Relaxed structures: Mn2Fe2Ni3

The amount of Cu in Mn2Fe2Ni3 was varied, by putting it in place of one Ni atom (next to 4 Mn and 8 Ni) in cells of 35 and 14 atoms. In each cell the atoms and the lattice relaxed.

Cu substituting for Ni (next to 4 Mn and 8 Ni) in Mn2Fe2Ni3 (I4mm), 6.67% Cu, spin-polarized, relaxed in PBEsol (doubtful):
{"group": "I4", "cell": {"a": 5.468, "c": 24.601}, "sites": [["Cu", "2a", 0, 0, 0.4852], ["Fe", "2a", 0, 0, 0.3444], ["Fe", "2a", 0, 0, 0.6281], ["Fe", "8c", 0.0998, 0.2999, 0.1286], ["Fe", "8c", 0.0998, 0.2997, 0.8419], ["Mn", "2a", 0, 0, 0.7726], ["Mn", "2a", 0, 0, 0.9144], ["Mn", "8c", 0.0962, 0.2972, 0.2736], ["Mn", "8c", 0.1049, 0.3098, 0.4123], ["Ni", "2a", 0, 0, 0.0569], ["Ni", "2a", 0, 0, 0.2011], ["Ni", "8c", 0.0989, 0.3, 0.9845], ["Ni", "8c", 0.0997, 0.3014, 0.5573], ["Ni", "8c", 0.0999, 0.3002, 0.7013]]}

Cu substituting for Ni (next to 4 Mn and 8 Ni) in Mn2Fe2Ni3 (I4mm), 16.7% Cu, spin-polarized, relaxed in PBEsol (doubtful):
14
Lattice="0 -3.4555 0 3.457 0 0 0 1.7278 12.347" pbc="T T T"
Fe 0 -1.728 1.765
Fe 1.728 0 1.755
Ni 1.728 -1.728 3.511
Ni 0 0 3.511
Cu 0 -1.728 5.286
Ni 1.728 0 5.334
Mn 1.728 -1.728 7.124
Mn 0 0 7.124
Fe 0 -1.728 8.821
Fe 1.728 0 8.832
Mn 1.728 -1.728 10.541
Mn 0 0 10.543
Ni 0 -1.728 12.313
Ni 1.728 0 12.316

Cu substituting for Ni (next to 4 Mn and 8 Ni) in Mn2Fe2Ni3 (I4mm), 16.7% Cu, spin-polarized, relaxed in r2SCAN (doubtful):
14
Lattice="0 -3.7789 0 3.7844 0 0 0 1.8895 11.935" pbc="T T T"
Ni 1.892 -1.889 0.163
Ni 0 0 0.166
Fe 0 -1.889 1.779
Fe 1.892 0 1.771
Ni 1.892 -1.889 3.33
Ni 0 0 3.329
Cu 0 -1.889 4.906
Ni 1.892 0 4.969
Mn 1.892 -1.889 6.642
Mn 0 0 6.643
Fe 0 -1.889 8.527
Fe 1.892 0 8.553
Mn 1.892 -1.889 10.415
Mn 0 0 10.416
